Relaxed structures: NbAu2

In NbAu2, one Nb atom in 9 was replaced by Li or Co. All runs used one cell of 27 atoms, in which the atoms and the lattice relaxed.

Li substituting for Nb in NbAu2 (P6/mmm), 1 in 9, relaxed in r2SCAN:
{"group": "P6/mmm", "cell": {"a": 8.071, "c": 8.244}, "sites": [["Au", "6k", 0, 0.3341, 0.5], ["Au", "12n", 0, 0.3329, 0.1662], ["Li", "1a", 0, 0, 0], ["Nb", "2c", "1/3", "2/3", 0], ["Nb", "2e", 0, 0, 0.3474], ["Nb", "4h", "1/3", "2/3", 0.3305]]}

Li substituting for Nb in NbAu2 (P6/mmm), 1 in 9, relaxed in PBEsol:
{"group": "P6/mmm", "cell": {"a": 8.002, "c": 8.195}, "sites": [["Au", "6k", 0, 0.3338, 0.5], ["Au", "12n", 0, 0.3331, 0.1663], ["Li", "1a", 0, 0, 0], ["Nb", "2c", "1/3", "2/3", 0], ["Nb", "2e", 0, 0, 0.3452], ["Nb", "4h", "1/3", "2/3", 0.3309]]}

Li substituting for Nb in NbAu2 (P6/mmm), 1 in 9, relaxed in HSE06:
{"group": "P6/mmm", "cell": {"a": 8.07, "c": 8.205}, "sites": [["Au", "6k", 0, 0.3342, 0.5], ["Au", "12n", 0, 0.3331, 0.1662], ["Li", "1a", 0, 0, 0], ["Nb", "2c", "1/3", "2/3", 0], ["Nb", "2e", 0, 0, 0.3498], ["Nb", "4h", "1/3", "2/3", 0.3305]]}

Li substituting for Nb in NbAu2 (P6/mmm), 1 in 9, relaxed in HSE12s:
{"group": "P6/mmm", "cell": {"a": 8.074, "c": 8.198}, "sites": [["Au", "6k", 0, 0.3343, 0.5], ["Au", "12n", 0, 0.3331, 0.1662], ["Li", "1a", 0, 0, 0], ["Nb", "2c", "1/3", "2/3", 0], ["Nb", "2e", 0, 0, 0.3511], ["Nb", "4h", "1/3", "2/3", 0.3308]]}

Co substituting for Nb in NbAu2 (P6/mmm), 1 in 9, spin-polarized, relaxed in r2SCAN:
{"group": "P6/mmm", "cell": {"a": 8.064, "c": 8.221}, "sites": [["Au", "6k", 0, 0.3336, 0.5], ["Au", "12n", 0, 0.3327, 0.1659], ["Co", "1a", 0, 0, 0], ["Nb", "2c", "1/3", "2/3", 0], ["Nb", "2e", 0, 0, 0.3402], ["Nb", "4h", "1/3", "2/3", 0.3324]]}

Co substituting for Nb in NbAu2 (P6/mmm), 1 in 9, spin-polarized, relaxed in PBEsol:
{"group": "P6/mmm", "cell": {"a": 8.0, "c": 8.145}, "sites": [["Au", "6k", 0, 0.3332, 0.5], ["Au", "12n", 0, 0.3328, 0.1657], ["Co", "1a", 0, 0, 0], ["Nb", "2c", "1/3", "2/3", 0], ["Nb", "2e", 0, 0, 0.3319], ["Nb", "4h", "1/3", "2/3", 0.3336]]}

Co substituting for Nb in NbAu2 (P6/mmm), 1 in 9, spin-polarized, relaxed in HSE06:
{"group": "P6/mmm", "cell": {"a": 8.066, "c": 8.196}, "sites": [["Au", "6k", 0, 0.3339, 0.5], ["Au", "12n", 0, 0.3329, 0.1662], ["Co", "1a", 0, 0, 0], ["Nb", "2c", "1/3", "2/3", 0], ["Nb", "2e", 0, 0, 0.3457], ["Nb", "4h", "1/3", "2/3", 0.3322]]}

Co substituting for Nb in NbAu2 (P6/mmm), 1 in 9, spin-polarized, relaxed in HSE12s:
{"group": "P6/mmm", "cell": {"a": 8.068, "c": 8.203}, "sites": [["Au", "6k", 0, 0.3339, 0.5], ["Au", "12n", 0, 0.333, 0.1662], ["Co", "1a", 0, 0, 0], ["Nb", "2c", "1/3", "2/3", 0], ["Nb", "2e", 0, 0, 0.3474], ["Nb", "4h", "1/3", "2/3", 0.3328]]}
